Relaxed structures: Cu2InGaSe4

A uniaxial stress strained Cu2InGaSe4 along [110]. Positive strain is tensile. The atoms and the rest of the lattice relaxed, so that the only stress is the imposed one.

Cu2InGaSe4 (I-4), relaxed in GAM (VASP):
{"group": "I-4", "cell": {"a": 5.908, "c": 11.748}, "sites": [["Cu", "2a", 0, 0, 0], ["Cu", "2d", 0, 0.5, 0.75], ["Ga", "2c", 0, 0.5, 0.25], ["In", "2b", 0, 0, 0.5], ["Se", "8g", 0.2363, 0.7589, 0.1303]]}

Cu2InGaSe4 (I-4), relaxed in r2SCAN+D3(BJ)-ATM (our DFT code):
{"group": "I-4", "cell": {"a": 5.678, "c": 11.358}, "sites": [["Cu", "2a", 0, 0, 0], ["Cu", "2d", 0, 0.5, 0.75], ["Ga", "2c", 0, 0.5, 0.25], ["In", "2b", 0, 0, 0.5], ["Se", "8g", 0.2333, 0.2356, 0.8691]]}

Cu2InGaSe4 (I-4), -1% uniaxial strain along [110], relaxed in r2SCAN (our DFT code):
{"group": "C2", "cell": {"a": 7.983, "b": 11.473, "c": 5.673, "beta": 134.71}, "sites": [["Cu", "2a", 0, 0.0005, 0], ["Cu", "2b", 0, 0.7505, 0.5], ["Ga", "2b", 0, 0.2503, 0.5], ["In", "2a", 0, 0.5006, 0], ["Se", "4c", 0.2335, 0.8686, 0.9979], ["Se", "4c", 0.2358, 0.1304, 0.4689]]}

Cu2InGaSe4 (I-4), -1% uniaxial strain along [110], relaxed in PBEsol (our DFT code):
{"group": "C2", "cell": {"a": 7.927, "b": 11.429, "c": 5.633, "beta": 134.7}, "sites": [["Cu", "2a", 0, 0.0005, 0], ["Cu", "2b", 0, 0.7505, 0.5], ["Ga", "2b", 0, 0.2504, 0.5], ["In", "2a", 0, 0.5007, 0], ["Se", "4c", 0.2289, 0.8687, 0.9928], ["Se", "4c", 0.2361, 0.1303, 0.4647]]}

Cu2InGaSe4 (I-4), -1% uniaxial strain along [110], relaxed in r2SCAN+D3(BJ)-ATM (our DFT code):
{"group": "C2", "cell": {"a": 7.95, "b": 11.429, "c": 5.648, "beta": 134.7}, "sites": [["Cu", "2a", 0, 0.0005, 0], ["Cu", "2b", 0, 0.7505, 0.5], ["Ga", "2b", 0, 0.2503, 0.5], ["In", "2a", 0, 0.5006, 0], ["Se", "4c", 0.2331, 0.8686, 0.9976], ["Se", "4c", 0.2358, 0.1304, 0.4685]]}

Cu2InGaSe4 (I-4), +1% uniaxial strain along [110], relaxed in r2SCAN (our DFT code):
{"group": "C2", "cell": {"a": 8.065, "b": 11.331, "c": 5.73, "beta": 134.71}, "sites": [["Cu", "2a", 0, 0.9995, 0], ["Cu", "2b", 0, 0.2496, 0.5], ["Ga", "2b", 0, 0.7496, 0.5], ["In", "2a", 0, 0.4994, 0], ["Se", "4c", 0.2342, 0.1313, 0.9987], ["Se", "4c", 0.2357, 0.8696, 0.4696]]}

Cu2InGaSe4 (I-4), +1% uniaxial strain along [110], relaxed in PBEsol (our DFT code):
{"group": "C2", "cell": {"a": 8.008, "b": 11.283, "c": 5.69, "beta": 134.71}, "sites": [["Cu", "2a", 0, 0.9995, 0], ["Cu", "2b", 0, 0.2496, 0.5], ["Ga", "2b", 0, 0.7496, 0.5], ["In", "2a", 0, 0.4994, 0], ["Se", "4c", 0.2295, 0.1313, 0.9935], ["Se", "4c", 0.2361, 0.8697, 0.4654]]}

Cu2InGaSe4 (I-4), +1% uniaxial strain along [110], relaxed in r2SCAN+D3(BJ)-ATM (our DFT code):
{"group": "C2", "cell": {"a": 8.031, "b": 11.285, "c": 5.706, "beta": 134.71}, "sites": [["Cu", "2a", 0, 0.9995, 0], ["Cu", "2b", 0, 0.2496, 0.5], ["Ga", "2b", 0, 0.7497, 0.5], ["In", "2a", 0, 0.4994, 0], ["Se", "4c", 0.2338, 0.1314, 0.9984], ["Se", "4c", 0.2357, 0.8696, 0.4691]]}

Cu2InGaSe4 (I-4), +2% uniaxial strain along [110], relaxed in r2SCAN (our DFT code):
{"group": "C2", "cell": {"a": 8.067, "b": 11.258, "c": 5.759, "beta": 134.42}, "sites": [["Cu", "2a", 0, 0.9991, 0], ["Cu", "2b", 0, 0.2493, 0.5], ["Ga", "2b", 0, 0.7493, 0.5], ["In", "2a", 0, 0.4988, 0], ["Se", "4c", 0.2347, 0.1318, 0.9994], ["Se", "4c", 0.2358, 0.87, 0.4699]]}

Cu2InGaSe4 (I-4), +2% uniaxial strain along [110], relaxed in PBEsol (our DFT code):
{"group": "C2", "cell": {"a": 8.009, "b": 11.209, "c": 5.718, "beta": 134.43}, "sites": [["Cu", "2a", 0, 0.999, 0], ["Cu", "2b", 0, 0.2492, 0.5], ["Ga", "2b", 0, 0.7492, 0.5], ["In", "2a", 0, 0.4988, 0], ["Se", "4c", 0.2299, 0.1317, 0.994], ["Se", "4c", 0.2362, 0.8701, 0.4656]]}

Cu2InGaSe4 (I-4), +2% uniaxial strain along [110], relaxed in GAM (VASP):
{"group": "C2", "cell": {"a": 8.356, "b": 11.624, "c": 5.967, "beta": 134.42}, "sites": [["Cu", "2a", 0, 0.9996, 0], ["Cu", "2b", 0, 0.2505, 0.5], ["Ga", "2b", 0, 0.749, 0.5], ["In", "2a", 0, 0.4989, 0], ["Se", "4c", 0.2365, 0.8702, 0.4786], ["Se", "4c", 0.2424, 0.1308, 0.0067]]}

Cu2InGaSe4 (I-4), +2% uniaxial strain along [110], relaxed in r2SCAN+D3(BJ)-ATM (our DFT code):
{"group": "C2", "cell": {"a": 8.033, "b": 11.21, "c": 5.735, "beta": 134.43}, "sites": [["Cu", "2a", 0, 0.999, 0], ["Cu", "2b", 0, 0.2492, 0.5], ["Ga", "2b", 0, 0.7493, 0.5], ["In", "2a", 0, 0.4987, 0], ["Se", "4c", 0.2343, 0.1318, 0.999], ["Se", "4c", 0.2357, 0.87, 0.4694]]}

Cu2InGaSe4 (I-4), +2% uniaxial strain along [110], other dimensions held, relaxed in r2SCAN (our DFT code):
{"group": "C2", "cell": {"a": 8.064, "b": 11.404, "c": 5.759, "beta": 134.43}, "sites": [["Cu", "2a", 0, 0.0009, 0], ["Cu", "2b", 0, 0.2506, 0.5], ["Ga", "2b", 0, 0.7507, 0.5], ["In", "2a", 0, 0.5012, 0], ["Se", "4c", 0.2343, 0.13, 0.4702], ["Se", "4c", 0.2353, 0.8683, 0.0004]]}

Cu2InGaSe4 (I-4), +2% uniaxial strain along [110], other dimensions held, relaxed in PBEsol (our DFT code):
{"group": "C2", "cell": {"a": 8.007, "b": 11.357, "c": 5.719, "beta": 134.43}, "sites": [["Cu", "2a", 0, 0.001, 0], ["Cu", "2b", 0, 0.2508, 0.5], ["Ga", "2b", 0, 0.7507, 0.5], ["In", "2a", 0, 0.5012, 0], ["Se", "4c", 0.2295, 0.1298, 0.4658], ["Se", "4c", 0.236, 0.8683, 0.0061]]}

Cu2InGaSe4 (I-4), +2% uniaxial strain along [110], other dimensions held, relaxed in r2SCAN+D3(BJ)-ATM (our DFT code):
{"group": "C2", "cell": {"a": 8.03, "b": 11.358, "c": 5.735, "beta": 134.43}, "sites": [["Cu", "2a", 0, 0.001, 0], ["Cu", "2b", 0, 0.2508, 0.5], ["Ga", "2b", 0, 0.7507, 0.5], ["In", "2a", 0, 0.5012, 0], ["Se", "4c", 0.2339, 0.1299, 0.4698], ["Se", "4c", 0.2353, 0.8682, 0.0009]]}
